Relaxed structures: Pb6Sn2Se3Te5

Biaxial strain was applied to Pb6Sn2Se3Te5 in the (001) plane. Positive strain is tensile. Indices refer to the conventional cell of the ordered crystal (Amm2). On the tetragonal axes of the simpler crystal in which Se and Te aren't told apart, (001) is of the type {001}. The atoms and the rest of the lattice relaxed, so that the only stress is the imposed one.

Pb6Sn2Se3Te5 (Amm2), -1% biaxial strain in the (001) plane, relaxed in PBEsol (VASP):
{"group": "Amm2", "cell": {"a": 4.398, "b": 8.794, "c": 25.126}, "sites": [["Pb", "2a", 0, 0, 0.247], ["Pb", "2a", 0, 0, 0.7505], ["Pb", "4e", 0.5, 0.238, 0.1277], ["Pb", "4e", 0.5, 0.2495, 0.87], ["Se", "2a", 0, 0, 0.1241], ["Se", "4e", 0.5, 0.2497, 0.7495], ["Sn", "2a", 0, 0, 0.0049], ["Sn", "2a", 0, 0, 0.5003], ["Te", "2a", 0, 0, 0.3748], ["Te", "2a", 0, 0, 0.6238], ["Te", "2a", 0, 0, 0.8797], ["Te", "4e", 0.5, 0.2497, 0.5002]]}

Pb6Sn2Se3Te5 (Amm2), -0.5% biaxial strain in the (001) plane, relaxed in PBEsol (VASP):
{"group": "Amm2", "cell": {"a": 4.42, "b": 8.838, "c": 25.112}, "sites": [["Pb", "2a", 0, 0, 0.247], ["Pb", "2a", 0, 0, 0.7505], ["Pb", "4e", 0.5, 0.2381, 0.1278], ["Pb", "4e", 0.5, 0.2495, 0.8702], ["Se", "2a", 0, 0, 0.1241], ["Se", "4e", 0.5, 0.2497, 0.7495], ["Sn", "2a", 0, 0, 0.0049], ["Sn", "2a", 0, 0, 0.5002], ["Te", "2a", 0, 0, 0.3747], ["Te", "2a", 0, 0, 0.6238], ["Te", "2a", 0, 0, 0.8795], ["Te", "4e", 0.5, 0.2496, 0.5002]]}

Pb6Sn2Se3Te5 (Amm2), +0.5% biaxial strain in the (001) plane, relaxed in PBEsol (VASP):
{"group": "Amm2", "cell": {"a": 4.464, "b": 8.927, "c": 25.084}, "sites": [["Pb", "2a", 0, 0, 0.2469], ["Pb", "2a", 0, 0, 0.7505], ["Pb", "4e", 0.5, 0.2382, 0.128], ["Pb", "4e", 0.5, 0.2496, 0.8704], ["Se", "2a", 0, 0, 0.1241], ["Se", "4e", 0.5, 0.2497, 0.7495], ["Sn", "2a", 0, 0, 0.0049], ["Sn", "2a", 0, 0, 0.5002], ["Te", "2a", 0, 0, 0.3744], ["Te", "2a", 0, 0, 0.6238], ["Te", "2a", 0, 0, 0.8791], ["Te", "4e", 0.5, 0.2496, 0.5002]]}

Pb6Sn2Se3Te5 (Amm2), +1% biaxial strain in the (001) plane, relaxed in PBEsol (VASP):
{"group": "Amm2", "cell": {"a": 4.487, "b": 8.971, "c": 25.07}, "sites": [["Pb", "2a", 0, 0, 0.2469], ["Pb", "2a", 0, 0, 0.7505], ["Pb", "4e", 0.5, 0.2383, 0.1281], ["Pb", "4e", 0.5, 0.2496, 0.8705], ["Se", "2a", 0, 0, 0.1241], ["Se", "4e", 0.5, 0.2497, 0.7495], ["Sn", "2a", 0, 0, 0.0049], ["Sn", "2a", 0, 0, 0.5002], ["Te", "2a", 0, 0, 0.3743], ["Te", "2a", 0, 0, 0.6238], ["Te", "2a", 0, 0, 0.879], ["Te", "4e", 0.5, 0.2495, 0.5002]]}

Pb6Sn2Se3Te5 (Amm2), +1% biaxial strain in the (001) plane, other dimensions held, relaxed in PBEsol (VASP):
{"group": "Amm2", "cell": {"a": 4.487, "b": 8.971, "c": 25.099}, "sites": [["Pb", "2a", 0, 0, 0.2469], ["Pb", "2a", 0, 0, 0.7505], ["Pb", "4e", 0.5, 0.2383, 0.128], ["Pb", "4e", 0.5, 0.2496, 0.8704], ["Se", "2a", 0, 0, 0.1241], ["Se", "4e", 0.5, 0.2497, 0.7495], ["Sn", "2a", 0, 0, 0.0049], ["Sn", "2a", 0, 0, 0.5002], ["Te", "2a", 0, 0, 0.3743], ["Te", "2a", 0, 0, 0.6238], ["Te", "2a", 0, 0, 0.879], ["Te", "4e", 0.5, 0.2496, 0.5003]]}
